Relaxed structures: ScZrTaO6

Hydrostatic pressure was applied to ScZrTaO6. The atoms and the lattice relaxed at each pressure.

ScZrTaO6 (P42nm), at 5 GPa, relaxed in r2SCAN (VASP):
{"group": "P4_2nm", "cell": {"a": 4.764, "c": 9.492}, "sites": [["O", "4c", 0.1914, 0.1914, 0.5086], ["O", "4c", 0.1923, 0.1923, 0.8256], ["O", "4c", 0.2047, 0.2047, 0.1688], ["Sc", "2a", 0, 0, 0.0003], ["Ta", "2a", 0, 0, 0.6673], ["Zr", "2a", 0, 0, 0.3335]]}

ScZrTaO6 (P42nm), at 5 GPa, relaxed in PBEsol (Quantum ESPRESSO):
{"group": "P4_2nm", "cell": {"a": 4.745, "c": 9.434}, "sites": [["O", "4c", 0.1922, 0.1922, 0.5083], ["O", "4c", 0.1924, 0.1924, 0.8264], ["O", "4c", 0.204, 0.204, 0.1683], ["Sc", "2a", 0, 0, 0.0001], ["Ta", "2a", 0, 0, 0.6673], ["Zr", "2a", 0, 0, 0.3336]]}

ScZrTaO6 (P42nm), at 10 GPa, relaxed in r2SCAN (VASP):
{"group": "P4_2nm", "cell": {"a": 4.726, "c": 9.451}, "sites": [["O", "4c", 0.1921, 0.1921, 0.5085], ["O", "4c", 0.1925, 0.1925, 0.8261], ["O", "4c", 0.2044, 0.2044, 0.1684], ["Sc", "2a", 0, 0, 0.0002], ["Ta", "2a", 0, 0, 0.6672], ["Zr", "2a", 0, 0, 0.3337]]}

ScZrTaO6 (P42nm), at 10 GPa, relaxed in PBEsol (Quantum ESPRESSO):
{"group": "P4_2nm", "cell": {"a": 4.706, "c": 9.393}, "sites": [["O", "4c", 0.1925, 0.1925, 0.8269], ["O", "4c", 0.1929, 0.1929, 0.5082], ["O", "4c", 0.2036, 0.2036, 0.168], ["Sc", "2a", 0, 0, 0.0001], ["Ta", "2a", 0, 0, 0.6672], ["Zr", "2a", 0, 0, 0.3338]]}

ScZrTaO6 (P42nm), at 15 GPa, relaxed in r2SCAN (VASP):
{"group": "P4_2nm", "cell": {"a": 4.691, "c": 9.413}, "sites": [["O", "4c", 0.1925, 0.1925, 0.8265], ["O", "4c", 0.1928, 0.1928, 0.5083], ["O", "4c", 0.204, 0.204, 0.1681], ["Sc", "2a", 0, 0, 0.0002], ["Ta", "2a", 0, 0, 0.6672], ["Zr", "2a", 0, 0, 0.3339]]}

ScZrTaO6 (P42nm), at 15 GPa, relaxed in PBEsol (Quantum ESPRESSO):
{"group": "P4_2nm", "cell": {"a": 4.671, "c": 9.356}, "sites": [["O", "4c", 0.1926, 0.1926, 0.8273], ["O", "4c", 0.1936, 0.1936, 0.508], ["O", "4c", 0.2033, 0.2033, 0.1676], ["Sc", "2a", 0, 0, 0.0001], ["Ta", "2a", 0, 0, 0.6672], ["Zr", "2a", 0, 0, 0.334]]}

ScZrTaO6 (P42nm), at 20 GPa, relaxed in r2SCAN (VASP):
{"group": "P4_2nm", "cell": {"a": 4.658, "c": 9.378}, "sites": [["O", "4c", 0.1926, 0.1926, 0.8268], ["O", "4c", 0.1933, 0.1933, 0.5082], ["O", "4c", 0.2037, 0.2037, 0.1678], ["Sc", "2a", 0, 0, 0.0002], ["Ta", "2a", 0, 0, 0.6672], ["Zr", "2a", 0, 0, 0.3341]]}

ScZrTaO6 (P42nm), at 20 GPa, relaxed in PBEsol (Quantum ESPRESSO):
{"group": "P4_2nm", "cell": {"a": 4.638, "c": 9.321}, "sites": [["O", "4c", 0.1926, 0.1926, 0.8277], ["O", "4c", 0.1941, 0.1941, 0.5079], ["O", "4c", 0.2029, 0.2029, 0.1673], ["Sc", "2a", 0, 0, 0], ["Ta", "2a", 0, 0, 0.6672], ["Zr", "2a", 0, 0, 0.3342]]}
